Relaxed structures: SrAuZnSi2

One point defect at a time was put into SrAuZnSi2: Sr vacancy; Au vacancy. The perfect cell has 25 atoms. Its lattice was held, and the atoms relaxed.

SrAuZnSi2 (I-4m2), relaxed in PBEsol:
{"group": "I-4m2", "cell": {"a": 4.271, "c": 10.293}, "sites": [["Au", "2c", 0, 0.5, 0.25], ["Si", "4e", 0, 0, 0.3844], ["Sr", "2a", 0, 0, 0], ["Zn", "2d", 0, 0.5, 0.75]]}

SrAuZnSi2 (I-4m2), relaxed in r2SCAN+SOC:
{"group": "I-4m2", "cell": {"a": 4.308, "c": 10.333}, "sites": [["Au", "2c", 0, 0.5, 0.25], ["Si", "4e", 0, 0, 0.3844], ["Sr", "2a", 0, 0, 0], ["Zn", "2d", 0, 0.5, 0.75]]}

A neutral Sr vacancy in SrAuZnSi2 (I-4m2), 25-atom cell, relaxed in r2SCAN:
{"group": "I-4", "cell": {"a": 9.646, "c": 10.351}, "sites": [["Au", "2a", 0, 0, 0], ["Au", "8g", 0.0986, 0.3015, 0.5002], ["Si", "4f", 0, 0.5, 0.1356], ["Si", "8g", 0.0988, 0.7972, 0.6356], ["Si", "8g", 0.1016, 0.7981, 0.8653], ["Sr", "8g", 0.1012, 0.8017, 0.2499], ["Zn", "2b", 0, 0, 0.5], ["Zn", "8g", 0.0957, 0.3064, 0.9946]]}

A neutral Sr vacancy in SrAuZnSi2 (I-4m2), 25-atom cell, relaxed in PBEsol:
{"group": "I-4", "cell": {"a": 9.55, "c": 10.293}, "sites": [["Au", "2c", 0, 0.5, 0.25], ["Au", "8g", 0.0988, 0.8011, 0.75], ["Si", "4e", 0, 0, 0.3853], ["Si", "8g", 0.0988, 0.2972, 0.8853], ["Si", "8g", 0.1015, 0.298, 0.1155], ["Sr", "8g", 0.101, 0.3016, 0.5001], ["Zn", "2d", 0, 0.5, 0.75], ["Zn", "8g", 0.0965, 0.8048, 0.2459]]}

A neutral Sr vacancy in SrAuZnSi2 (I-4m2), 25-atom cell, relaxed in r2SCAN+SOC:
{"group": "I-4", "cell": {"a": 9.632, "c": 10.333}, "sites": [["Au", "2c", 0, 0.5, 0.25], ["Au", "8g", 0.0987, 0.8011, 0.7499], ["Si", "4e", 0, 0, 0.3853], ["Si", "8g", 0.0986, 0.2971, 0.8853], ["Si", "8g", 0.1016, 0.298, 0.1158], ["Sr", "8g", 0.1012, 0.3017, 0.4999], ["Zn", "2d", 0, 0.5, 0.75], ["Zn", "8g", 0.0957, 0.8065, 0.2447]]}

A neutral Au vacancy in SrAuZnSi2 (I-4m2), 25-atom cell, relaxed in r2SCAN:
{"group": "I-4", "cell": {"a": 9.646, "c": 10.351}, "sites": [["Au", "8g", 0.0893, 0.796, 0.7503], ["Si", "4e", 0, 0, 0.385], ["Si", "8g", 0.104, 0.2931, 0.1179], ["Si", "8g", 0.1043, 0.3006, 0.8875], ["Sr", "2a", 0, 0, 0], ["Sr", "8g", 0.0989, 0.3041, 0.4926], ["Zn", "2d", 0, 0.5, 0.75], ["Zn", "8g", 0.0974, 0.7942, 0.2523]]}

A neutral Au vacancy in SrAuZnSi2 (I-4m2), 25-atom cell, relaxed in PBEsol:
{"group": "I-4", "cell": {"a": 9.55, "c": 10.293}, "sites": [["Au", "8g", 0.0916, 0.7966, 0.7503], ["Si", "4e", 0, 0, 0.3845], ["Si", "8g", 0.1019, 0.296, 0.1188], ["Si", "8g", 0.1034, 0.3005, 0.8874], ["Sr", "2a", 0, 0, 0], ["Sr", "8g", 0.0993, 0.3033, 0.4937], ["Zn", "2d", 0, 0.5, 0.75], ["Zn", "8g", 0.0981, 0.7949, 0.252]]}

A neutral Au vacancy in SrAuZnSi2 (I-4m2), 25-atom cell, relaxed in r2SCAN+SOC:
{"group": "I-4", "cell": {"a": 9.632, "c": 10.333}, "sites": [["Au", "8g", 0.0889, 0.796, 0.7501], ["Si", "4e", 0, 0, 0.3847], ["Si", "8g", 0.1044, 0.2924, 0.118], ["Si", "8g", 0.1045, 0.3007, 0.8871], ["Sr", "2a", 0, 0, 0], ["Sr", "8g", 0.0989, 0.3042, 0.4925], ["Zn", "2d", 0, 0.5, 0.75], ["Zn", "8g", 0.0974, 0.7942, 0.2524]]}
